Trigonal HfZr3Br8 from first principles

HfZr3Br8 was derived from ZrCl2 (R3m) by replacing 25% of the Zr by Hf in an ordered pattern, then replacing Cl by Br.

How was it computed?
VASP relaxed the cell in HSE06+D3, with PBE PAW potentials (Br, Zr_sv, Hf_pv), a 520 eV cutoff, Gaussian smearing of 0.02 eV, 25% exact exchange screened at 0.2 1/Å, and energies, forces and stresses corrected to twice the k-points along each axis by r2SCAN's change. A copy was also relaxed with r2SCAN+D3(BJ) (our DFT code) and the machine-learned potential SevenNet-0+D3(BJ).

Computing times, on virtual CPUs of a shared AMD EPYC server
Method | k-points | One run
HSE06+D3 (VASP) | 2×2×2 | not given
r2SCAN+D3(BJ) (our DFT code) | 5×5×5 | 95 s on 1 CPU
v2-sregTM (VASP) | 5×5×5 | not given
DD-PBE0 (our DFT code) | 3×3×3 | 50 s on 2 CPUs
SevenNet-0+D3(BJ) | n/a | under 1 s on 1 CPU
One run is the wall time to compute the 12-atom cell from scratch, at fixed geometry with those k-points, plus any analysis of its bands, orbitals and charges, which differs between methods. One run of DD-PBE0 (our DFT code) leaves out the run for its permittivity. Semilocal runs correct the energies, forces and stresses of HSE06+D3 (VASP) for a coarse k-mesh, and a single run's time leaves them out.

The formation energy's elemental references include the Br2 molecule. HSE06+D3 (VASP): In tests on layered crystals, this functional mostly had a layer's own lattice within 1%, but put the layers 2 to 3% too far apart. The HSE06+D3 k-mesh is coarse, which can put its gap about 0.1 eV off.

Where are the atoms?
data_HfZr3Br8
_symmetry_space_group_name_H-M 'R3m'
_symmetry_Int_Tables_number 160
_cell_length_a 7.004
_cell_length_b 7.004
_cell_length_c 21.124
_cell_angle_alpha 90
_cell_angle_beta 90
_cell_angle_gamma 120
loop_
_atom_site_label
_atom_site_fract_x
_atom_site_fract_y
_atom_site_fract_z
Br1 0 0 0.2468
Br2 0.5016 0.0032 0.2478
Br3 0.3302 0.1651 0.0858
Br4 0 0 0.4202
Hf1 0 0 0.0001
Zr1 0.0021 0.5011 0.0001

What is known of its stability?
At 0 K, HSE06+D3 finds no imaginary vibration at the zone centre.

What does the calculation predict?
Band gap (eV): HSE06+D3 gives 1.16, r2SCAN+D3(BJ) gives 0.82
Formation energy (eV/atom): r2SCAN+D3(BJ) gives −1.657, SevenNet-0+D3(BJ) gives −1.500
Volume per atom (Å³): HSE06+D3 gives 24.93, r2SCAN+D3(BJ) gives 24.68, SevenNet-0+D3(BJ) gives 25.57
Bulk modulus (GPa): SevenNet-0+D3(BJ) gives 25

In HSE06+D3 the gap is nearly direct. GLLB-SC in the program GPAW has no result, as it didn't converge within the allowed steps.